Relaxed structures: TaSiAs

Films of TaSiAs with (100) faces were cut to different thicknesses. Each has the bulk's composition, and bare surfaces. The in-plane lattice was held at the bulk's, and all atoms relaxed.

The (100) surface of TaSiAs (P4/nmm), 3.5 Å film, relaxed in PBE (GPAW):
6
Lattice="3.5161 0 0 0 7.9346 0 0 0 14.758" pbc="T T F"
As 0 3.627 5.772
Si 1.758 7.406 6.803
Ta 1.758 2.435 7.254
Ta 0 5.5 7.504
Si 0 0.529 7.955
As 1.758 4.308 8.986

The (100) surface of TaSiAs (P4/nmm), 5.3 Å film, relaxed in PBE (GPAW):
9
Lattice="3.5161 0 0 0 7.9346 0 0 0 16.5161" pbc="T T F"
As 0 3.199 6.518
Si 1.758 7.836 6.494
Ta 0 5.906 6.644
Si 0 0 8.258
Ta 1.758 2.071 8.258
As 1.758 4.791 8.258
Ta 0 5.906 9.872
As 0 3.199 9.998
Si 1.758 7.836 10.022

The (100) surface of TaSiAs (P4/nmm), 7.0 Å film, relaxed in PBE (GPAW):
12
Lattice="3.5161 0 0 0 7.9346 0 0 0 18.2741" pbc="T T F"
Si 1.758 7.849 6.498
As 0 3.213 6.555
Ta 0 5.909 6.676
Si 0 0.003 8.237
Ta 1.758 2.042 8.223
As 1.758 4.793 8.241
As 0 3.142 10.033
Si 1.758 7.932 10.037
Ta 0 5.893 10.051
Ta 1.758 2.026 11.598
As 1.758 4.721 11.719
Si 0 0.086 11.776

The (100) surface of TaSiAs (P4/nmm), 8.8 Å film, relaxed in PBE (GPAW):
15
Lattice="3.5161 0 0 0 7.9346 0 0 0 20.0322" pbc="T T F"
Si 1.758 7.855 6.474
As 0 3.203 6.554
Ta 0 5.911 6.692
Si 0 0.003 8.219
Ta 1.758 2.043 8.242
As 1.758 4.798 8.244
As 0 3.082 10.016
Ta 0 5.918 10.016
Si 1.758 7.922 10.016
Si 0 0.003 11.813
Ta 1.758 2.043 11.79
As 1.758 4.798 11.788
Ta 0 5.911 13.34
As 0 3.203 13.478
Si 1.758 7.855 13.559
